Crystal record: K2Sb2ZrS6 (P-3)

This crystal was modelled from K2As2HfS6 (P-3; itself made from K2As2SnS6 by substitution) by replacing As by Sb, then replacing Hf by Zr.

PBEsol: plane-wave DFT (our DFT code), gave the structure
HSEsol: hybrid DFT (VASP), at the PBEsol geometry
MACE-MPA-0: machine-learned potential, relaxed for itself
r2SCAN: meta-GGA DFT (VASP), at the PBEsol geometry

Computing times, on virtual CPUs of a shared Intel Xeon (Granite Rapids) server
Method | k-points | One run
PBEsol (our DFT code) | 4×4×4 | 51 s on 1 CPU
r2SCAN (VASP) | 4×4×4 | not given
HSEsol (VASP) | 3×3×2 | not given
MACE-MPA-0 | n/a | under 1 s on 1 CPU
One run is the wall time to compute the 11-atom cell from scratch, at fixed geometry with those k-points, plus any analysis of its bands, orbitals and charges, which differs between methods.

The HSEsol k-mesh misses a band edge, which was reached by a step of 0.22 eV along the PBEsol bands. The formation energy's elemental references include the S8 molecule.

The crystal is trigonal, P-3 (No. 147), with a = 6.771 Å, c = 7.338 Å. Its sites are S 6g (0.3291, 0.0391, 0.200); K 2d (1/3, 2/3, 0.471); Sb 2d (2/3, 1/3, 0.013); Zr 1a (0, 0, 0). Zr has 6 S at 2.57 Å.

At 0 K, PBEsol finds no imaginary vibration at the zone centre.

Property | Method and value
Band gap (eV) | PBEsol gives 1.54, HSEsol gives 2.21, r2SCAN gives 1.79
Formation energy (eV/atom) | PBEsol gives −0.997, MACE-MPA-0 gives −0.939
Volume per atom (Å³) | PBEsol gives 26.49, MACE-MPA-0 gives 28.26
Bulk modulus (GPa) | PBEsol gives 33, MACE-MPA-0 gives 28
Shear modulus (GPa) | PBEsol gives 18, MACE-MPA-0 gives 13
Highest TO phonon at Γ (cm⁻¹) | PBEsol gives 313, MACE-MPA-0 gives 297

In PBEsol the gap is direct; the valence edge is mainly S p; the conduction edge is mainly Zr d and Sb p.